Computed properties of HfAu2Ga (P4/mmm)

This crystal was built from HfAu2In (P4/mmm) by replacing In by Ga.

Method
Structure relaxed by r2SCAN in our DFT code. Relaxed separately: the hybrid HSE06 (our DFT code).

Computing times, on virtual CPUs of a shared AMD EPYC server
Method | k-points | One run
r2SCAN (our DFT code) | 12×12×5 | 45 s on 1 CPU
r2SCAN (VASP) | 12×12×5 | not given
r2SCAN-L (VASP) | 12×12×5 | not given
r2SCAN+SOC (our DFT code) | 12×12×5 | 90 s on 1 CPU
HSE06 (our DFT code) | 10×10×4 | 53 s on 4 CPUs
One run is the wall time to compute the 4-atom cell from scratch, at fixed geometry with those k-points, plus any analysis of its bands, orbitals and charges, which differs between methods.

The plasma energy is the unscreened one, from the bands' slopes on the Fermi surface, which was sampled on a fine grid of its own, and not on the k-mesh. It is not the plasmon's energy, which is shifted by transitions between bands. Among metals that have been measured, Drude fits to optical data mostly come within 10% of such values for simple and noble metals. They are up to about 40% lower for transition metals and their compounds, and lower still for strongly correlated ones. The mean over directions is a root mean square. Spin-orbit coupling can matter with Au and Hf: in tests on metals with 5d elements, it lowered the plasma energy by 5% typically and 17% at most. The product ρλ of resistivity and mean free path follows from the Fermi surface alone, which was sampled on a fine grid of its own, and not on the k-mesh. It assumes one mean free path λ for all electrons, and gives neither ρ nor λ by itself. The smaller it is, the less resistivity a thin film's or wire's surfaces add. As a guide to real films it is rough: among metals that have been measured, fits to resistivity against thickness match it for some, and are larger for most, at times tenfold. The mean over directions is a harmonic one, and can be far from the value in any one direction: here the values in the basal plane and along c differ by a factor of up to 1.9. Spin-orbit coupling can matter with Au and Hf: in tests on W and Pt, it raised ρλ by 10 to 25%. HSE06 tends to make a metal's bands too wide and its moments too large, so a GGA is often nearer to measurement.

Structure
The crystal is tetragonal (P4/mmm). Its primitive cell in extended XYZ format, in Å:
4
Lattice="3.1899 0 0 0 3.1899 0 0 0 7.1033" pbc="T T T"
Ga 1.595 1.595 3.552
Hf 1.595 1.595 0
Au 0 0 1.839
Au 0 0 5.264

Properties
Property | Method and value
Formation energy (eV/atom) | r2SCAN gives −0.320, HSE06 gives −0.314
Volume per atom (Å³) | r2SCAN gives 18.07, HSE06 gives 18.35
Drude plasma energy (mean over directions), in eV | r2SCAN gives 6.10
Resistivity times mean free path, ρλ (mean over directions), in 10⁻¹⁶ Ω m² | r2SCAN gives 9.34

It has no band gap in r2SCAN. It has none in HSE06 either.

Stability
At 0 K, PBEsol in our DFT code finds an imaginary vibration in a supercell of 128 atoms, which may only come from too few k-points, though local-orbital PBEsol in the program CP2K finds no imaginary vibration at the zone centre.